Relaxed structures: ScIn4GaN6

In ScIn4GaN6, one In atom in 12 (site 1 of 2) was replaced by Al, Ge or Pb. All runs used one cell of 36 atoms, in which the atoms and the lattice relaxed.

Al substituting for In (site 1 of 2) in ScIn4GaN6 (P3), 1 in 12, relaxed in r2SCAN:
36
Lattice="2.994 5.1802 -5.5152 2.9984 -5.1898 -5.5219 -5.9911 -0.001 -5.5178" pbc="T T T"
Sc -0.003 -0.006 -16.534
N -0.001 -0.009 -13.063
Ga 0.012 -3.444 -10.991
In 2.965 -1.74 -10.982
Sc 0.011 -0.036 -10.969
In -0.003 3.449 -11.016
N 3.953 0.136 -10.46
N 1.136 1.68 -10.461
N -1.879 -3.484 -10.448
N -2.029 0.115 -10.444
N -2.099 3.358 -10.435
N 0.907 -1.846 -10.227
In -1.924 -3.45 -8.272
Al 0.98 -1.771 -8.294
In -1.978 0.021 -8.27
In 3.957 0.016 -8.281
In 1.041 1.676 -8.282
In -2.024 3.425 -8.28
N 2.81 -1.736 -7.735
N 0.102 -0.183 -7.673
N -2.998 -1.731 -7.648
N 0.007 3.449 -7.633
N 0.099 -3.293 -7.535
N 2.995 1.717 -7.453
N -2.991 1.728 -7.43
Ga 0.016 -3.425 -5.565
In 2.966 -1.728 -5.553
Sc 0.013 -0.027 -5.561
Ga 2.991 1.719 -5.515
N 0.898 -1.807 -4.909
N -2.009 0.123 -4.93
N 1.115 1.671 -4.926
In 0.967 -1.757 -2.755
In -2.006 0.079 -2.753
In 1.014 1.737 -2.751
N 0 0.004 -2.039

Al substituting for In (site 1 of 2) in ScIn4GaN6 (P3), 1 in 12, relaxed in PBEsol:
36
Lattice="2.9867 5.1666 -5.5046 2.9905 -5.1764 -5.5118 -5.9753 -0.0016 -5.5072" pbc="T T T"
Sc -0.003 -0.007 -16.501
N 0 -0.009 -13.03
Ga 0.012 -3.435 -10.971
In 2.958 -1.735 -10.962
In -0.003 3.439 -10.995
Sc 0.012 -0.036 -10.948
N -1.877 -3.478 -10.43
N -2.018 0.113 -10.425
N 3.948 0.133 -10.44
N 1.128 1.671 -10.441
N -2.094 3.355 -10.416
N 0.905 -1.836 -10.213
In -1.921 -3.444 -8.259
Al 0.978 -1.767 -8.277
In -1.971 0.019 -8.256
In 3.95 0.015 -8.267
In 1.037 1.671 -8.267
In -2.018 3.417 -8.265
N 2.809 -1.732 -7.718
N -2.99 -1.728 -7.633
N 0.101 -0.181 -7.648
N 0.007 3.439 -7.618
N 0.095 -3.29 -7.521
N -2.983 1.722 -7.419
N 2.988 1.713 -7.441
Ga 0.014 -3.418 -5.553
In 2.96 -1.723 -5.542
Sc 0.011 -0.024 -5.549
Ga 2.983 1.715 -5.503
N 0.894 -1.796 -4.903
N -2 0.121 -4.922
N 1.108 1.664 -4.917
In 0.964 -1.75 -2.754
In -2 0.076 -2.75
In 1.012 1.73 -2.748
N 0 0.003 -2.028

Ge substituting for In (site 1 of 2) in ScIn4GaN6 (P3), 1 in 12, relaxed in r2SCAN:
36
Lattice="2.9983 5.1918 -5.5455 3.0043 -5.201 -5.5509 -6.0006 0.0006 -5.5471" pbc="T T T"
N -0.004 -0.016 -13.124
In 2.999 -1.745 -11.053
In -0.008 3.46 -11.085
Ga 0.002 -3.474 -11.047
Sc 0.008 -0.022 -11.046
N -1.881 -3.491 -10.5
N -2.021 0.125 -10.5
N 3.96 0.144 -10.519
N 1.139 1.681 -10.53
N -2.111 3.375 -10.502
N 0.913 -1.85 -10.244
In -1.948 -3.464 -8.322
Ge 0.981 -1.78 -8.334
In -1.994 0.031 -8.322
In 3.968 0.028 -8.336
In 1.046 1.693 -8.345
In -2.03 3.433 -8.341
N 2.79 -1.742 -7.772
N -2.996 -1.73 -7.692
N 0.119 -0.21 -7.713
N -0.003 3.45 -7.668
N 0.108 -3.289 -7.58
N -2.991 1.744 -7.452
N 2.993 1.718 -7.494
Ga 0.021 -3.423 -5.574
In 2.976 -1.726 -5.559
Sc 0.016 -0.025 -5.573
Ga 2.996 1.727 -5.552
Sc 2.998 -5.193 -5.542
N -2.003 0.126 -4.957
N 0.898 -1.801 -4.929
N 1.118 1.668 -4.948
In 0.968 -1.76 -2.76
In -2.007 0.055 -2.778
In 1.027 1.73 -2.77
N -0.003 0.009 -2.05

Ge substituting for In (site 1 of 2) in ScIn4GaN6 (P3), 1 in 12, relaxed in PBEsol:
36
Lattice="2.9902 5.1773 -5.535 2.9964 -5.1872 -5.541 -5.9835 0.0003 -5.5363" pbc="T T T"
N -0.003 -0.016 -13.092
Sc 5.981 -0.001 -11.066
In -0.008 3.45 -11.064
Ga 0.003 -3.463 -11.027
In 2.991 -1.74 -11.033
Sc 0.009 -0.023 -11.027
N -1.88 -3.485 -10.482
N -2.008 0.124 -10.481
N 3.955 0.141 -10.5
N 1.13 1.672 -10.51
N -2.105 3.371 -10.483
N 0.911 -1.839 -10.23
In -1.945 -3.457 -8.31
Ge 0.98 -1.776 -8.317
In -1.986 0.03 -8.308
In 3.96 0.028 -8.323
In 1.041 1.687 -8.33
In -2.025 3.425 -8.327
N 2.792 -1.738 -7.753
N -2.987 -1.726 -7.676
N 0.117 -0.207 -7.686
N -0.003 3.44 -7.653
N 0.104 -3.288 -7.566
N 2.986 1.713 -7.483
N -2.982 1.738 -7.441
Ga 0.019 -3.416 -5.563
Sc 0.015 -0.022 -5.562
In 2.969 -1.72 -5.548
Ga 2.988 1.723 -5.54
N 0.894 -1.79 -4.923
N -1.994 0.124 -4.948
N 1.111 1.661 -4.939
In 0.966 -1.753 -2.759
In -2 0.051 -2.775
In 1.024 1.723 -2.766
N -0.003 0.008 -2.038

Pb substituting for In (site 1 of 2) in ScIn4GaN6 (P3), 1 in 12, relaxed in r2SCAN:
36
Lattice="3.0252 5.2421 -5.6037 3.0238 -5.2414 -5.6038 -6.05 -0.0009 -5.6042" pbc="T T T"
N -0.004 0.004 -13.302
In -3.015 -1.748 -11.162
Sc -0.01 0.021 -11.235
Ga -3.024 1.749 -11.206
Ga 3.021 1.738 -11.174
In -0.001 3.495 -11.199
Sc -3.022 5.238 -11.2
N 0.909 -1.833 -10.691
N -1.886 -3.544 -10.597
N -2.039 0.136 -10.596
N 4.009 0.127 -10.592
N 1.131 1.704 -10.593
N -2.116 3.406 -10.6
In -1.99 -3.509 -8.419
Pb 0.979 -1.781 -8.414
In -2.041 0.046 -8.415
In 4.026 0.056 -8.414
In 1.054 1.751 -8.414
In -2.05 3.462 -8.409
N -3.022 -1.747 -7.77
N -0.002 3.493 -7.782
N 3.081 -1.747 -7.729
N -0.027 0.05 -7.642
N -3.027 1.743 -7.577
N 3.022 1.748 -7.564
N -0.03 -3.55 -7.534
Sc -0.005 0.012 -5.553
Ga -3.035 1.729 -5.629
In 0.023 3.496 -5.623
N 0.907 -1.837 -4.992
N -2.051 0.134 -4.992
N 1.138 1.712 -4.99
In 0.979 -1.779 -2.796
In -2.027 0.022 -2.813
In 1.06 1.725 -2.809
N -0.003 0 -2.08

Pb substituting for In (site 1 of 2) in ScIn4GaN6 (P3), 1 in 12, relaxed in PBEsol:
36
Lattice="3.0163 5.2276 -5.5897 3.0157 -5.2262 -5.5887 -6.033 0.0002 -5.5897" pbc="T T T"
N -0.004 0.004 -13.257
Sc -0.011 0.022 -11.202
Ga -3.015 1.746 -11.178
In -0.002 3.487 -11.171
Sc -3.015 5.225 -11.172
In -3.006 -1.741 -11.132
Ga 3.013 1.736 -11.145
N -1.886 -3.536 -10.571
N 0.905 -1.821 -10.647
N -2.028 0.136 -10.57
N 4.003 0.127 -10.568
N 1.123 1.697 -10.569
N -2.112 3.403 -10.575
In -1.988 -3.5 -8.399
Pb 0.978 -1.775 -8.389
In -2.034 0.047 -8.395
In 4.017 0.056 -8.395
In 1.049 1.746 -8.395
In -2.045 3.455 -8.393
N -0.004 3.483 -7.758
N -3.013 -1.741 -7.75
N 3.069 -1.741 -7.711
N -0.023 0.044 -7.617
N -3.017 1.742 -7.557
N -0.028 -3.536 -7.521
N 3.014 1.744 -7.549
Ga -3.027 1.725 -5.609
In 0.023 3.487 -5.605
Sc -0.005 0.011 -5.537
N 0.903 -1.825 -4.982
N -2.039 0.132 -4.982
N 1.131 1.703 -4.98
In 0.976 -1.772 -2.792
In -2.019 0.02 -2.808
In 1.057 1.718 -2.805
N -0.003 0.001 -2.068
